Relaxed structures: Hf5S3Se7

In Hf5S3Se7, one S atom in 9 (site 1 of 3) was replaced by Te or I. All runs used one cell of 45 atoms, in which the atoms and the lattice relaxed.

Hf5S3Se7 (P3m1), relaxed in r2SCAN+D3(BJ) (VASP):
{"group": "P3m1", "cell": {"a": 3.705, "c": 30.509}, "sites": [["Hf", "1c", "2/3", "1/3", 0.2024], ["Hf", "1c", "2/3", "1/3", 0.4074], ["Hf", "1c", "2/3", "1/3", 0.596], ["Hf", "1c", "2/3", "1/3", 0.7934], ["Hf", "1c", "2/3", "1/3", 0.9984], ["S", "1a", 0, 0, 0.5511], ["S", "1a", 0, 0, 0.7485], ["S", "1b", "1/3", "2/3", 0.4524], ["Se", "1a", 0, 0, 0.1509], ["Se", "1a", 0, 0, 0.3552], ["Se", "1a", 0, 0, 0.9469], ["Se", "1b", "1/3", "2/3", 0.0499], ["Se", "1b", "1/3", "2/3", 0.2539], ["Se", "1b", "1/3", "2/3", 0.6482], ["Se", "1b", "1/3", "2/3", 0.8456]]}

Hf5S3Se7 (P3m1), relaxed in rev-vdW-DF2 (VASP):
{"group": "P3m1", "cell": {"a": 3.697, "c": 30.338}, "sites": [["Hf", "1c", "2/3", "1/3", 0.2024], ["Hf", "1c", "2/3", "1/3", 0.4075], ["Hf", "1c", "2/3", "1/3", 0.5959], ["Hf", "1c", "2/3", "1/3", 0.7933], ["Hf", "1c", "2/3", "1/3", 0.9983], ["S", "1a", 0, 0, 0.5501], ["S", "1a", 0, 0, 0.7475], ["S", "1b", "1/3", "2/3", 0.4532], ["Se", "1a", 0, 0, 0.1497], ["Se", "1a", 0, 0, 0.354], ["Se", "1a", 0, 0, 0.9457], ["Se", "1b", "1/3", "2/3", 0.051], ["Se", "1b", "1/3", "2/3", 0.2551], ["Se", "1b", "1/3", "2/3", 0.6493], ["Se", "1b", "1/3", "2/3", 0.8468]]}

Te substituting for S (site 1 of 3) in Hf5S3Se7 (P3m1), 1 in 9, relaxed in r2SCAN+D3(BJ) (VASP):
{"group": "P31m", "cell": {"a": 6.438, "c": 30.844}, "sites": [["Hf", "3c", 0, 0.3333, 0.2002], ["Hf", "3c", 0, 0.3333, 0.4027], ["Hf", "3c", 0, 0.3333, 0.9986], ["Hf", "3c", 0, 0.3334, 0.7961], ["Hf", "3c", 0, 0.3418, 0.602], ["S", "1a", 0, 0, 0.7519], ["S", "2b", "1/3", "2/3", 0.5571], ["S", "2b", "1/3", "2/3", 0.7519], ["S", "3c", 0, 0.6657, 0.447], ["Se", "1a", 0, 0, 0.1494], ["Se", "1a", 0, 0, 0.3513], ["Se", "1a", 0, 0, 0.9479], ["Se", "2b", "1/3", "2/3", 0.1494], ["Se", "2b", "1/3", "2/3", 0.3512], ["Se", "2b", "1/3", "2/3", 0.9479], ["Se", "3c", 0, 0.6667, 0.8476], ["Se", "3c", 0, 0.6667, 0.0494], ["Se", "3c", 0, 0.6667, 0.2509], ["Se", "3c", 0, 0.6726, 0.6528], ["Te", "1a", 0, 0, 0.5423]]}

Te substituting for S (site 1 of 3) in Hf5S3Se7 (P3m1), 1 in 9, relaxed in rev-vdW-DF2 (VASP):
{"group": "P31m", "cell": {"a": 6.422, "c": 30.662}, "sites": [["Hf", "3c", 0, 0.3333, 0.4029], ["Hf", "3c", 0, "1/3", 0.2003], ["Hf", "3c", 0, 0.3333, 0.9986], ["Hf", "3c", 0, 0.3334, 0.796], ["Hf", "3c", 0, 0.3417, 0.6017], ["S", "1a", 0, 0, 0.7509], ["S", "2b", "1/3", "2/3", 0.5558], ["S", "2b", "1/3", "2/3", 0.7508], ["S", "3c", 0, 0.6658, 0.4481], ["Se", "1a", 0, 0, 0.1484], ["Se", "1a", 0, 0, 0.3502], ["Se", "1a", 0, 0, 0.9467], ["Se", "2b", "1/3", "2/3", 0.1484], ["Se", "2b", "1/3", "2/3", 0.3502], ["Se", "2b", "1/3", "2/3", 0.9467], ["Se", "3c", 0, 0.6667, 0.8487], ["Se", "3c", 0, 0.6667, 0.0506], ["Se", "3c", 0, "2/3", 0.2523], ["Se", "3c", 0, 0.6723, 0.6538], ["Te", "1a", 0, 0, 0.5412]]}

I substituting for S (site 1 of 3) in Hf5S3Se7 (P3m1), 1 in 9, spin-polarized, relaxed in r2SCAN+D3(BJ) (VASP):
{"group": "P31m", "cell": {"a": 6.428, "c": 30.902}, "sites": [["Hf", "3c", 0, 0.643, 0.3965], ["Hf", "3c", 0, 0.6666, 0.2035], ["Hf", "3c", 0, 0.6667, 0.0014], ["Hf", "3c", 0, 0.6667, 0.8001], ["Hf", "3c", 0, 0.6668, 0.598], ["I", "1a", 0, 0, 0.4583], ["S", "1a", 0, 0, 0.2479], ["S", "2b", "1/3", "2/3", 0.2481], ["S", "2b", "1/3", "2/3", 0.4431], ["S", "3c", 0, 0.3344, 0.5533], ["Se", "1a", 0, 0, 0.0522], ["Se", "1a", 0, 0, 0.6493], ["Se", "1a", 0, 0, 0.8508], ["Se", "2b", "1/3", "2/3", 0.0522], ["Se", "2b", "1/3", "2/3", 0.6493], ["Se", "2b", "1/3", "2/3", 0.8508], ["Se", "3c", 0, 0.3217, 0.3466], ["Se", "3c", 0, "1/3", 0.7493], ["Se", "3c", 0, "1/3", 0.9507], ["Se", "3c", 0, 0.3334, 0.1522]]}

I substituting for S (site 1 of 3) in Hf5S3Se7 (P3m1), 1 in 9, spin-polarized, relaxed in rev-vdW-DF2 (VASP):
{"group": "P31m", "cell": {"a": 6.412, "c": 30.712}, "sites": [["Hf", "3c", 0, 0.3331, 0.4023], ["Hf", "3c", 0, 0.3333, 0.2001], ["Hf", "3c", 0, 0.3333, 0.9986], ["Hf", "3c", 0, 0.3335, 0.7962], ["Hf", "3c", 0, 0.356, 0.6032], ["I", "1a", 0, 0, 0.5407], ["S", "1a", 0, 0, 0.7509], ["S", "2b", "1/3", "2/3", 0.5557], ["S", "2b", "1/3", "2/3", 0.7507], ["S", "3c", 0, 0.6653, 0.4479], ["Se", "1a", 0, 0, 0.1481], ["Se", "1a", 0, 0, 0.3497], ["Se", "1a", 0, 0, 0.9466], ["Se", "2b", "1/3", "2/3", 0.1481], ["Se", "2b", "1/3", "2/3", 0.3497], ["Se", "2b", "1/3", "2/3", 0.9466], ["Se", "3c", 0, 0.6666, 0.8488], ["Se", "3c", 0, "2/3", 0.0505], ["Se", "3c", 0, 0.6667, 0.2521], ["Se", "3c", 0, 0.678, 0.6544]]}
